Computed properties of Rb2HgTe (Fm-3m)

This crystal was derived from K2HgTe (Fm-3m) by replacing K by Rb.

We optimised the atoms and lattice with plane-wave HSE06 in VASP, keeping the symmetry. We then ran MS2 (GPAW) on the result. For comparison we relaxed it with r2SCAN (VASP) and the machine-learned potential PET-OMat-S.

Computing times, on virtual CPUs of a shared AMD EPYC server
Method | k-points | One run
HSE06 (VASP) | 4×4×4 | not given
r2SCAN (VASP) | 6×6×6 | not given
MS2 (GPAW) | 6×6×6 | 2.4 min on 2 CPUs
rMS-RPBEl (VASP) | 6×6×6 | not given
DSH (VASP) | 3×3×3 | not given
PET-OMat-S | n/a | under 1 s on 1 CPU
One run is the wall time to compute the 4-atom cell from scratch, at fixed geometry with those k-points, plus any analysis of its bands, orbitals and charges, which differs between methods. One run of DSH (VASP) leaves out the run for its permittivity. Semilocal runs correct the energies, forces and stresses of HSE06 (VASP) for a coarse k-mesh, and a single run's time leaves them out.

Spin-orbit coupling is left out of the properties listed below, though the crystal holds Hg and Te.

Band gap (eV): HSE06 gives 2.56, r2SCAN gives 2.34, MS2 gives 2.12
Formation energy (eV/atom): HSE06 gives −0.826, r2SCAN gives −0.911, PET-OMat-S gives −0.763
Volume per atom (Å³): HSE06 gives 41.25, r2SCAN gives 40.12, PET-OMat-S gives 41.80
Bulk modulus (GPa): PET-OMat-S gives 12
Harmonic-mean hole mass (m_e): r2SCAN gives 0.75
Shear modulus (GPa): PET-OMat-S gives 8
Debye temperature from elasticity (K): PET-OMat-S gives 118

In HSE06 the gap is direct; the valence edge is mainly Te p. LDA in the program Quantum ESPRESSO disagrees on the volume per atom, giving 35.17 Å³. rMS-RPBEl in the program VASP disagrees on the volume per atom, giving 45.23 Å³.

At 0 K, PBEsol in the program VASP finds no imaginary vibration at the zone centre.

data_Rb2HgTe
_symmetry_space_group_name_H-M 'Fm-3m'
_symmetry_Int_Tables_number 225
_cell_length_a 8.707
_cell_length_b 8.707
_cell_length_c 8.707
_cell_angle_alpha 90
_cell_angle_beta 90
_cell_angle_gamma 90
loop_
_atom_site_label
_atom_site_fract_x
_atom_site_fract_y
_atom_site_fract_z
Rb1 0.25 0.25 0.25
Te1 0 0 0.5
Hg1 0 0 0